Orthorhombic SnMg3SeTe3 from first principles

This crystal was built from PbCd3SeTe3 (Pmm2; itself made from Cd4SeTe3 by substitution) by replacing Cd by Mg, then replacing Pb by Sn.

The geometry is from r2SCAN (our DFT code, 500 eV cutoff) under symmetry constraints. Single-point runs followed with the hybrid HSE06 (our DFT code). Values from PBEsol (our DFT code) follow a separate relaxation.

Computing times, on virtual CPUs of a shared AMD EPYC server
Method | k-points | One run
r2SCAN (our DFT code) | 6×3×4 | 75 s on 1 CPU
PBEsol (our DFT code) | 6×3×4 | 41 s on 1 CPU
r2SCAN+rVV10 (our DFT code) | 6×3×4 | 49 s on 1 CPU
rMGGAC (VASP) | 6×3×4 | not given
HSE06 (our DFT code) | 3×2×2 | 65 s on 1 CPU
HISS (our DFT code) | 3×2×2 | 74 s on 1 CPU
One run is the wall time to compute the 8-atom cell from scratch, at fixed geometry with those k-points, plus any analysis of its bands, orbitals and charges, which differs between methods.

A machine-learned potential finds that this structure, once disturbed, distorts and gains at least 8 meV per atom. Spin-orbit coupling is left out of the properties listed below, though the crystal holds Te.

The crystal is orthorhombic (Pmm2). Its primitive cell in POSCAR format:
SnMg3SeTe3
1.0
4.6678 0 0
0 9.026 0
0 0 6.5825
Se Mg Te Sn
1 3 3 1
Direct
0.5 0 0.7038
0.5 0.7523 0.5082
0 0.5 0.0075
0.5 0.2477 0.5082
0 0.7417 0.2712
0.5 0.5 0.7653
0 0.2583 0.2712
0 0 0.9645

Sn has 2 Se at 2.90 and 2 Te at 3.08 Å.

Property | Method and value
Band gap (eV) | r2SCAN gives 1.04, HSE06 gives 1.34, PBEsol gives 0.75
Formation energy (eV/atom) | r2SCAN gives −0.830, PBEsol gives −0.651
Volume per atom (Å³) | r2SCAN gives 34.67, PBEsol gives 34.12
Harmonic-mean electron mass (m_e) | r2SCAN gives 0.486, PBEsol gives 0.459
Harmonic-mean hole mass (m_e) | r2SCAN gives 0.74, PBEsol gives 0.69
Long-wavelength refractive index | r2SCAN gives 2.47

In r2SCAN the gap is indirect; the valence edge is mainly Te p, Se p and Sn s. Local-orbital rev-vdW-DF2 in the program CP2K has no result, as it failed a test of convergence.

At 0 K, r2SCAN finds a vibration that is very soft or unstable.